Relaxed structures: HfZr4O10

One point defect at a time was put into HfZr4O10: O vacancy (next to 4 Zr); Hf-on-Zr antisite. The perfect cell has 45 atoms. Its lattice was held, and the atoms relaxed.

A neutral O vacancy (next to 4 Zr) in HfZr4O10 (I4/m), 45-atom cell, spin-polarized, relaxed in PBE:
{"group": "I-4", "cell": {"a": 8.083, "c": 15.337}, "sites": [["Hf", "2d", 0, 0.5, 0.75], ["Hf", "4f", 0, 0.5, 0.0953], ["O", "2a", 0, 0, 0], ["O", "4e", 0, 0, 0.1699], ["O", "4e", 0, 0, 0.3463], ["O", "8g", 0.0715, 0.6782, 0.002], ["O", "8g", 0.0941, 0.7076, 0.836], ["O", "8g", 0.0966, 0.6941, 0.6727], ["O", "8g", 0.1037, 0.6938, 0.3359], ["O", "8g", 0.1073, 0.7008, 0.1698], ["O", "8g", 0.1076, 0.7577, 0.5091], ["Zr", "8g", 0.0975, 0.1916, 0.2512], ["Zr", "8g", 0.1047, 0.2208, 0.5887], ["Zr", "8g", 0.1141, 0.1985, 0.9192]]}

A neutral Hf-on-Zr antisite in HfZr4O10 (I4/m), 45-atom cell, relaxed in PBE:
45
Lattice="0 -8.083 0 0 0 -8.083 7.6685 4.0415 4.0415" pbc="T T T"
O 1.274 -1.612 -7.276
O 1.279 -7.271 -6.474
Zr 0.001 -3.234 -6.466
O 1.286 -4.852 -5.658
O 3.827 -4.852 -5.658
Zr 2.556 -0.807 -5.66
Zr 0.001 -6.464 -4.851
Zr 5.112 1.619 -4.851
O 1.281 -2.432 -4.848
O 3.832 -2.432 -4.848
Hf 2.556 -4.042 -4.043
O 1.277 -0.001 -4.044
O 3.835 -0.001 -4.044
O 6.392 0 -4.042
O 1.281 -5.653 -3.234
O 3.831 -5.653 -3.234
Zr -0.001 -1.618 -3.233
Zr 5.113 -1.618 -3.233
O 6.394 2.43 -3.234
O 1.281 -3.233 -2.428
O 3.831 -3.233 -2.428
O 6.395 -3.234 -2.43
Zr 2.556 0.809 -2.422
Zr 0 -4.851 -1.617
Zr 5.112 -4.851 -1.617
O 1.274 -0.805 -1.613
O 3.838 -0.805 -1.613
O 6.388 -0.807 -1.612
O 1.279 -6.468 -0.803
Zr 2.556 -2.426 -0.808
O 3.833 1.615 -0.803
O 6.385 1.612 -0.808
O 1.282 -4.046 0.003
O 3.83 -4.046 0.003
O 6.389 -4.041 0
Hf 0.001 0.001 0.001
Hf 5.112 0.001 0.001
Hf 2.556 -5.659 0.809
O 3.838 -1.612 0.807
O 6.387 -1.612 0.807
Zr 5.112 -3.234 1.617
O 3.833 0.812 1.609
O 6.385 0.807 1.612
O 6.392 3.234 2.43
O 6.395 -2.43 3.234
